Relaxed structures: InGaSbAs

Films of InGaSbAs with (11-20) faces were cut to different thicknesses. Each has the bulk's composition, and bare surfaces. Indices refer to the conventional cell of the ordered crystal (R3m). The in-plane lattice was held at the bulk's, and all atoms relaxed.

The (11-20) surface of InGaSbAs (R3m), 10.8 Å film, relaxed in PBEsol (GPAW):
20
Lattice="7.465 0.0015 0 -2.4923 7.0408 0 0 0 21.6346" pbc="T T F"
Sb 3.559 2.653 6.219
As -1.224 6.246 6.271
Ga 3.386 0.15 6.994
In 6.013 3.752 7.018
Ga 2.545 3.387 8.574
In -2.281 6.992 8.594
As 0.203 2.592 8.668
Sb 2.53 6.04 8.673
Sb 3.734 2.558 10.817
In -1.054 3.482 10.817
As -1.089 6.135 10.817
Ga 1.248 6.945 10.817
As 0.203 2.592 12.966
Sb 2.53 6.04 12.961
In -2.281 6.992 13.041
Ga 2.545 3.387 13.061
Ga 3.386 0.15 14.64
In 6.013 3.752 14.617
Sb 3.559 2.653 15.416
As -1.224 6.246 15.363
